Relaxed structures: Co2V2Se3S3

In Co2V2Se3S3, every Co atom was replaced by Mn, Ni, Cu or Zn. Each began in the structure of Co2V2Se3S3, and the atoms and the lattice relaxed within its symmetry.

Co2V2Se3S3 (Pm), relaxed in r2SCAN (VASP) (doubtful: the result may have an error that comes from the set-up or the analysis):
{"group": "Pm", "cell": {"a": 6.137, "b": 3.36, "c": 8.266, "beta": 106.64}, "sites": [["Co", "1a", 0.2832, 0, 0.5096], ["Co", "1b", 0.7499, 0.5, 0.4885], ["S", "1b", 0.039, 0.5, 0.3526], ["S", "1b", 0.2362, 0.5, 0.0088], ["S", "1b", 0.5026, 0.5, 0.6374], ["Se", "1a", 0.5263, 0, 0.3344], ["Se", "1a", 0.7044, 0, 0.0015], ["Se", "1a", 0.9906, 0, 0.6637], ["V", "1a", 0.1036, 0, 0.1468], ["V", "1b", 0.8641, 0.5, 0.8567]]}

Co2V2Se3S3 (Pm), relaxed in PBEsol (VASP) (doubtful: the result may have an error that comes from the set-up or the analysis):
{"group": "Pm", "cell": {"a": 6.127, "b": 3.313, "c": 7.988, "beta": 107.13}, "sites": [["Co", "1a", 0.2791, 0, 0.5066], ["Co", "1b", 0.7517, 0.5, 0.4904], ["S", "1b", 0.035, 0.5, 0.3541], ["S", "1b", 0.2399, 0.5, 0.0066], ["S", "1b", 0.5008, 0.5, 0.6367], ["Se", "1a", 0.5272, 0, 0.3289], ["Se", "1a", 0.7026, 0, 0.0058], ["Se", "1a", 0.9962, 0, 0.6657], ["V", "1a", 0.1055, 0, 0.154], ["V", "1b", 0.862, 0.5, 0.8511]]}

Co2V2Se3S3 (Pm), relaxed in vdW-DF3-opt2 (Quantum ESPRESSO) (doubtful: the result may have an error that comes from the set-up or the analysis):
{"group": "Pm", "cell": {"a": 6.15, "b": 3.344, "c": 8.088, "beta": 106.92}, "sites": [["Co", "1a", 0.28, 0, 0.5067], ["Co", "1b", 0.7513, 0.5, 0.4908], ["S", "1b", 0.0357, 0.5, 0.3529], ["S", "1b", 0.2394, 0.5, 0.0067], ["S", "1b", 0.5001, 0.5, 0.638], ["Se", "1a", 0.5283, 0, 0.3298], ["Se", "1a", 0.7027, 0, 0.0047], ["Se", "1a", 0.9953, 0, 0.6659], ["V", "1a", 0.1049, 0, 0.1522], ["V", "1b", 0.8623, 0.5, 0.8523]]}

Mn2V2Se3S3 (Pm), spin-polarized, relaxed in PBEsol (VASP) (doubtful: the result may have an error that comes from the set-up or the analysis):
{"group": "Pm", "cell": {"a": 6.12, "b": 3.264, "c": 8.401, "beta": 105.76}, "sites": [["Mn", "1a", 0.2915, 0, 0.5034], ["Mn", "1b", 0.7347, 0.5, 0.4923], ["S", "1b", 0.0338, 0.5, 0.3438], ["S", "1b", 0.2416, 0.5, 0.0041], ["S", "1b", 0.5046, 0.5, 0.6631], ["Se", "1a", 0.5213, 0, 0.3082], ["Se", "1a", 0.7052, 0, 0.0064], ["Se", "1a", 0.9935, 0, 0.6706], ["V", "1a", 0.1015, 0, 0.1457], ["V", "1b", 0.8723, 0.5, 0.8622]]}

Ni2V2Se3S3 (Pm), relaxed in PBEsol (VASP) (doubtful: the result may have an error that comes from the set-up or the analysis):
{"group": "Pm", "cell": {"a": 6.157, "b": 3.3, "c": 8.114, "beta": 106.35}, "sites": [["Ni", "1a", 0.2959, 0, 0.5087], ["Ni", "1b", 0.7394, 0.5, 0.4891], ["S", "1b", 0.0364, 0.5, 0.3498], ["S", "1b", 0.2364, 0.5, 0.0058], ["S", "1b", 0.5053, 0.5, 0.6529], ["Se", "1a", 0.5242, 0, 0.3148], ["Se", "1a", 0.7044, 0, 0.0063], ["Se", "1a", 0.993, 0, 0.6664], ["V", "1a", 0.0998, 0, 0.1545], ["V", "1b", 0.8653, 0.5, 0.8517]]}

Cu2V2Se3S3 (Pm), relaxed in PBEsol (VASP) (doubtful: the result may have an error that comes from the set-up or the analysis):
{"group": "Pm", "cell": {"a": 6.61, "b": 3.246, "c": 8.71, "beta": 109.98}, "sites": [["Cu", "1a", 0.842, 0, 0.5212], ["Cu", "1b", 0.1581, 0.5, 0.4826], ["S", "1a", 0.2094, 0, 0.677], ["S", "1a", 0.2498, 0, 0.3215], ["S", "1a", 0.7771, 0, 0.006], ["Se", "1b", 0.2708, 0.5, 0.0028], ["Se", "1b", 0.7223, 0.5, 0.683], ["Se", "1b", 0.7522, 0.5, 0.306], ["V", "1a", 0.9991, 0, 0.8514], ["V", "1b", 0.0192, 0.5, 0.1485]]}

Cu2V2Se3S3 (Pm), relaxed in vdW-DF3-opt2 (Quantum ESPRESSO) (doubtful: the result may have an error that comes from the set-up or the analysis):
{"group": "Pm", "cell": {"a": 6.551, "b": 3.285, "c": 8.805, "beta": 110.75}, "sites": [["Cu", "1a", 0.835, 0, 0.5185], ["Cu", "1b", 0.1665, 0.5, 0.4866], ["S", "1a", 0.2128, 0, 0.6795], ["S", "1a", 0.2547, 0, 0.3233], ["S", "1a", 0.7741, 0, 0.004], ["Se", "1b", 0.2731, 0.5, 0.0042], ["Se", "1b", 0.7162, 0.5, 0.6797], ["Se", "1b", 0.7501, 0.5, 0.3053], ["V", "1a", 0.9978, 0, 0.85], ["V", "1b", 0.0197, 0.5, 0.1488]]}

Zn2V2Se3S3 (Pm), spin-polarized, relaxed in PBEsol (VASP) (doubtful: it relaxed to a cell whose proportions differ from the given one's by over 8%):
{"group": "Pm", "cell": {"a": 6.673, "b": 3.353, "c": 8.422, "beta": 95.01}, "sites": [["S", "1b", 0.2224, 0.5, 0.9965], ["S", "1b", 0.6194, 0.5, 0.6678], ["S", "1b", 0.9706, 0.5, 0.3173], ["Se", "1a", 0.0336, 0, 0.665], ["Se", "1a", 0.393, 0, 0.3289], ["Se", "1a", 0.7361, 0, 0.0052], ["V", "1a", 0.0698, 0, 0.1412], ["V", "1b", 0.9172, 0.5, 0.8584], ["Zn", "1a", 0.3829, 0, 0.6293], ["Zn", "1b", 0.655, 0.5, 0.3903]]}

Mn2V2Se3S3 (Pm), held on the lattice of Co2V2Se3S3, spin-polarized, relaxed in r2SCAN (VASP) (doubtful: the result may have an error that comes from the set-up or the analysis):
{"group": "Pm", "cell": {"a": 6.137, "b": 3.36, "c": 8.265, "beta": 106.64}, "sites": [["Mn", "1a", 0.2883, 0, 0.5114], ["Mn", "1b", 0.7358, 0.5, 0.4863], ["S", "1b", 0.0375, 0.5, 0.3398], ["S", "1b", 0.2397, 0.5, 0.9993], ["S", "1b", 0.4984, 0.5, 0.6736], ["Se", "1a", 0.5233, 0, 0.3008], ["Se", "1a", 0.7108, 0, 0.0077], ["Se", "1a", 0.988, 0, 0.6725], ["V", "1a", 0.1104, 0, 0.1463], ["V", "1b", 0.8677, 0.5, 0.8621]]}

Mn2V2Se3S3 (Pm), held on the lattice of Co2V2Se3S3, spin-polarized, relaxed in PBEsol (VASP) (doubtful: the result may have an error that comes from the set-up or the analysis):
{"group": "Pm", "cell": {"a": 6.127, "b": 3.313, "c": 7.988, "beta": 107.13}, "sites": [["Mn", "1a", 0.2886, 0, 0.5043], ["Mn", "1b", 0.7357, 0.5, 0.4932], ["S", "1b", 0.0306, 0.5, 0.3452], ["S", "1b", 0.2451, 0.5, 0.0019], ["S", "1b", 0.5006, 0.5, 0.663], ["Se", "1a", 0.523, 0, 0.3074], ["Se", "1a", 0.7053, 0, 0.0072], ["Se", "1a", 0.9957, 0, 0.6701], ["V", "1a", 0.106, 0, 0.1475], ["V", "1b", 0.8695, 0.5, 0.8602]]}
